Relaxed structures: MgCd5S4Te2

In MgCd5S4Te2, every Mg atom was replaced by Be or Hg. Each began in the structure of MgCd5S4Te2, and the atoms and the lattice relaxed within its symmetry.

MgCd5S4Te2 (P3m1), relaxed in PBEsol (VASP):
{"group": "P3m1", "cell": {"a": 4.265, "c": 20.914}, "sites": [["Cd", "1a", 0, 0, 0.4989], ["Cd", "1a", 0, 0, 0.8111], ["Cd", "1c", "2/3", "1/3", 0.0041], ["Cd", "1c", "2/3", "1/3", 0.343], ["Cd", "1c", "2/3", "1/3", 0.6549], ["Mg", "1a", 0, 0, 0.1912], ["S", "1a", 0, 0, 0.3077], ["S", "1a", 0, 0, 0.6202], ["S", "1c", "2/3", "1/3", 0.464], ["S", "1c", "2/3", "1/3", 0.7763], ["Te", "1a", 0, 0, 0.946], ["Te", "1c", "2/3", "1/3", 0.1366]]}

MgCd5S4Te2 (P3m1), relaxed in PBEsol+D3(BJ) (GPAW):
{"group": "P3m1", "cell": {"a": 4.208, "c": 20.661}, "sites": [["Cd", "1a", 0, 0, 0.499], ["Cd", "1a", 0, 0, 0.8111], ["Cd", "1c", "2/3", "1/3", 0.004], ["Cd", "1c", "2/3", "1/3", 0.343], ["Cd", "1c", "2/3", "1/3", 0.6549], ["Mg", "1a", 0, 0, 0.1913], ["S", "1a", 0, 0, 0.3082], ["S", "1a", 0, 0, 0.6204], ["S", "1c", "2/3", "1/3", 0.4643], ["S", "1c", "2/3", "1/3", 0.7764], ["Te", "1a", 0, 0, 0.9455], ["Te", "1c", "2/3", "1/3", 0.136]]}

MgCd5S4Te2 (P3m1), relaxed in BEEF-vdW (VASP):
{"group": "P3m1", "cell": {"a": 4.372, "c": 21.384}, "sites": [["Cd", "1a", 0, 0, 0.4984], ["Cd", "1a", 0, 0, 0.8124], ["Cd", "1c", "2/3", "1/3", 0.0053], ["Cd", "1c", "2/3", "1/3", 0.3418], ["Cd", "1c", "2/3", "1/3", 0.6552], ["Mg", "1a", 0, 0, 0.1905], ["S", "1a", 0, 0, 0.3054], ["S", "1a", 0, 0, 0.6196], ["S", "1c", "2/3", "1/3", 0.4627], ["S", "1c", "2/3", "1/3", 0.7765], ["Te", "1a", 0, 0, 0.9474], ["Te", "1c", "2/3", "1/3", 0.1388]]}

MgCd5S4Te2 (P3m1), relaxed in AM05 (SIESTA):
{"group": "P3m1", "cell": {"a": 4.306, "c": 21.005}, "sites": [["Cd", "1a", 0, 0, 0.4989], ["Cd", "1a", 0, 0, 0.8109], ["Cd", "1c", "2/3", "1/3", 0.0033], ["Cd", "1c", "2/3", "1/3", 0.3432], ["Cd", "1c", "2/3", "1/3", 0.6548], ["Mg", "1a", 0, 0, 0.1909], ["S", "1a", 0, 0, 0.3084], ["S", "1a", 0, 0, 0.6202], ["S", "1c", "2/3", "1/3", 0.4644], ["S", "1c", "2/3", "1/3", 0.7761], ["Te", "1a", 0, 0, 0.946], ["Te", "1c", "2/3", "1/3", 0.1369]]}

BeCd5S4Te2 (P3m1), relaxed in PBEsol (VASP):
{"group": "P3m1", "cell": {"a": 4.161, "c": 20.637}, "sites": [["Be", "1a", 0, 0, 0.1902], ["Cd", "1a", 0, 0, 0.494], ["Cd", "1a", 0, 0, 0.8184], ["Cd", "1c", "2/3", "1/3", 0.0178], ["Cd", "1c", "2/3", "1/3", 0.3319], ["Cd", "1c", "2/3", "1/3", 0.656], ["S", "1a", 0, 0, 0.2911], ["S", "1a", 0, 0, 0.6162], ["S", "1c", "2/3", "1/3", 0.4539], ["S", "1c", "2/3", "1/3", 0.7785], ["Te", "1a", 0, 0, 0.9541], ["Te", "1c", "2/3", "1/3", 0.1519]]}

BeCd5S4Te2 (P3m1), relaxed in PBEsol+D3(BJ) (GPAW):
{"group": "P3m1", "cell": {"a": 4.102, "c": 20.423}, "sites": [["Be", "1a", 0, 0, 0.1895], ["Cd", "1a", 0, 0, 0.4943], ["Cd", "1a", 0, 0, 0.8187], ["Cd", "1c", "2/3", "1/3", 0.0181], ["Cd", "1c", "2/3", "1/3", 0.3322], ["Cd", "1c", "2/3", "1/3", 0.6563], ["S", "1a", 0, 0, 0.2911], ["S", "1a", 0, 0, 0.6163], ["S", "1c", "2/3", "1/3", 0.4539], ["S", "1c", "2/3", "1/3", 0.7785], ["Te", "1a", 0, 0, 0.9537], ["Te", "1c", "2/3", "1/3", 0.1515]]}

BeCd5S4Te2 (P3m1), relaxed in BEEF-vdW (VASP):
{"group": "P3m1", "cell": {"a": 4.255, "c": 21.155}, "sites": [["Be", "1a", 0, 0, 0.1912], ["Cd", "1a", 0, 0, 0.4938], ["Cd", "1a", 0, 0, 0.8187], ["Cd", "1c", "2/3", "1/3", 0.0185], ["Cd", "1c", "2/3", "1/3", 0.3315], ["Cd", "1c", "2/3", "1/3", 0.656], ["S", "1a", 0, 0, 0.2901], ["S", "1a", 0, 0, 0.6156], ["S", "1c", "2/3", "1/3", 0.453], ["S", "1c", "2/3", "1/3", 0.7781], ["Te", "1a", 0, 0, 0.9546], ["Te", "1c", "2/3", "1/3", 0.1528]]}

BeCd5S4Te2 (P3m1), relaxed in HSE06 (VASP):
{"group": "P3m1", "cell": {"a": 4.204, "c": 20.773}, "sites": [["Be", "1a", 0, 0, 0.1905], ["Cd", "1a", 0, 0, 0.4938], ["Cd", "1a", 0, 0, 0.8191], ["Cd", "1c", "2/3", "1/3", 0.0172], ["Cd", "1c", "2/3", "1/3", 0.3311], ["Cd", "1c", "2/3", "1/3", 0.6563], ["S", "1a", 0, 0, 0.2909], ["S", "1a", 0, 0, 0.6161], ["S", "1c", "2/3", "1/3", 0.4535], ["S", "1c", "2/3", "1/3", 0.7787], ["Te", "1a", 0, 0, 0.9548], ["Te", "1c", "2/3", "1/3", 0.152]]}

HgCd5S4Te2 (P3m1), relaxed in PBEsol (VASP):
{"group": "P3m1", "cell": {"a": 4.281, "c": 21.023}, "sites": [["Cd", "1a", 0, 0, 0.5004], ["Cd", "1a", 0, 0, 0.8095], ["Cd", "1c", "2/3", "1/3", 0.0005], ["Cd", "1c", "2/3", "1/3", 0.3456], ["Cd", "1c", "2/3", "1/3", 0.6548], ["Hg", "1a", 0, 0, 0.1913], ["S", "1a", 0, 0, 0.3115], ["S", "1a", 0, 0, 0.6211], ["S", "1c", "2/3", "1/3", 0.4663], ["S", "1c", "2/3", "1/3", 0.7758], ["Te", "1a", 0, 0, 0.9439], ["Te", "1c", "2/3", "1/3", 0.1332]]}

HgCd5S4Te2 (P3m1), relaxed in PBEsol+D3(BJ) (GPAW):
{"group": "P3m1", "cell": {"a": 4.222, "c": 20.779}, "sites": [["Cd", "1a", 0, 0, 0.5004], ["Cd", "1a", 0, 0, 0.8094], ["Cd", "1c", "2/3", "1/3", 0.0004], ["Cd", "1c", "2/3", "1/3", 0.3458], ["Cd", "1c", "2/3", "1/3", 0.6548], ["Hg", "1a", 0, 0, 0.1917], ["S", "1a", 0, 0, 0.3121], ["S", "1a", 0, 0, 0.6213], ["S", "1c", "2/3", "1/3", 0.4666], ["S", "1c", "2/3", "1/3", 0.7758], ["Te", "1a", 0, 0, 0.9433], ["Te", "1c", "2/3", "1/3", 0.1322]]}

HgCd5S4Te2 (P3m1), relaxed in BEEF-vdW (VASP):
{"group": "P3m1", "cell": {"a": 4.393, "c": 21.625}, "sites": [["Cd", "1a", 0, 0, 0.5008], ["Cd", "1a", 0, 0, 0.8094], ["Cd", "1c", "2/3", "1/3", 0.3464], ["Cd", "1c", "2/3", "1/3", 0.655], ["Cd", "1c", "2/3", "1/3", 0.9998], ["Hg", "1a", 0, 0, 0.1915], ["S", "1a", 0, 0, 0.312], ["S", "1a", 0, 0, 0.6209], ["S", "1c", "2/3", "1/3", 0.4664], ["S", "1c", "2/3", "1/3", 0.7753], ["Te", "1a", 0, 0, 0.9437], ["Te", "1c", "2/3", "1/3", 0.1327]]}

HgCd5S4Te2 (P3m1), relaxed in HSE06 (VASP):
{"group": "P3m1", "cell": {"a": 4.329, "c": 21.169}, "sites": [["Cd", "1a", 0, 0, 0.5], ["Cd", "1a", 0, 0, 0.8105], ["Cd", "1c", "2/3", "1/3", 0.0006], ["Cd", "1c", "2/3", "1/3", 0.3448], ["Cd", "1c", "2/3", "1/3", 0.6551], ["Hg", "1a", 0, 0, 0.19], ["S", "1a", 0, 0, 0.3108], ["S", "1a", 0, 0, 0.621], ["S", "1c", "2/3", "1/3", 0.4659], ["S", "1c", "2/3", "1/3", 0.7761], ["Te", "1a", 0, 0, 0.945], ["Te", "1c", "2/3", "1/3", 0.134]]}

HgCd5S4Te2 (P3m1), relaxed in AM05 (SIESTA):
{"group": "P3m1", "cell": {"a": 4.317, "c": 21.184}, "sites": [["Cd", "1a", 0, 0, 0.5005], ["Cd", "1a", 0, 0, 0.8087], ["Cd", "1c", "2/3", "1/3", 0.3465], ["Cd", "1c", "2/3", "1/3", 0.6545], ["Cd", "1c", "2/3", "1/3", 0.9997], ["Hg", "1a", 0, 0, 0.1923], ["S", "1a", 0, 0, 0.3123], ["S", "1a", 0, 0, 0.621], ["S", "1c", "2/3", "1/3", 0.4668], ["S", "1c", "2/3", "1/3", 0.7752], ["Te", "1a", 0, 0, 0.9435], ["Te", "1c", "2/3", "1/3", 0.1331]]}
